Relaxed structures: PtTe2

One point defect at a time was put into PtTe2: Te vacancy; Pt vacancy; O interstitial. The perfect cell has 27 atoms. Its lattice was held, and the atoms relaxed.

A neutral Te vacancy in PtTe2 (P-3m1), 27-atom cell, relaxed in PBE+D3(BJ) (VASP):
{"group": "R3m", "cell": {"a": 12.15, "c": 15.299}, "sites": [["Pt", "9b", 0.1038, 0.5519, 0.2168], ["Pt", "9b", 0.1096, 0.5548, 0.8903], ["Pt", "9b", 0.1107, 0.2213, 0.8923], ["Te", "3a", 0, 0, 0.3127], ["Te", "3a", 0, 0, 0.9827], ["Te", "9b", 0.2022, 0.1011, 0.7946], ["Te", "9b", 0.2164, 0.1082, 0.4705], ["Te", "9b", 0.222, 0.4441, 0.803], ["Te", "18c", 0.0028, 0.3303, 0.643]]}

A neutral Pt vacancy in PtTe2 (P-3m1), 27-atom cell, relaxed in PBE+D3(BJ) (VASP):
{"group": "R-3m", "cell": {"a": 12.15, "c": 15.299}, "sites": [["Pt", "6c", 0, 0, 0.3338], ["Pt", "18f", 0, 0.3341, 0], ["Te", "18h", 0.1049, 0.5524, 0.5748], ["Te", "18h", 0.1111, 0.2222, 0.5772], ["Te", "18h", 0.1111, 0.2222, 0.2449]]}

A neutral O interstitial in PtTe2 (P-3m1), 27-atom cell, relaxed in PBE+D3(BJ) (VASP):
{"group": "R3m", "cell": {"a": 12.15, "c": 15.299}, "sites": [["O", "3a", 0, 0, 0.5948], ["Pt", "9b", 0.2205, 0.4411, 0.454], ["Pt", "9b", 0.2216, 0.4431, 0.1121], ["Pt", "9b", 0.2221, 0.111, 0.1169], ["Te", "3a", 0, 0, 0.0277], ["Te", "3a", 0, 0, 0.3584], ["Te", "3a", 0, 0, 0.7196], ["Te", "9b", 0.1061, 0.553, 0.5442], ["Te", "9b", 0.1093, 0.5546, 0.871], ["Te", "9b", 0.1096, 0.2193, 0.5346], ["Te", "18c", 0.0001, 0.3307, 0.6946]]}
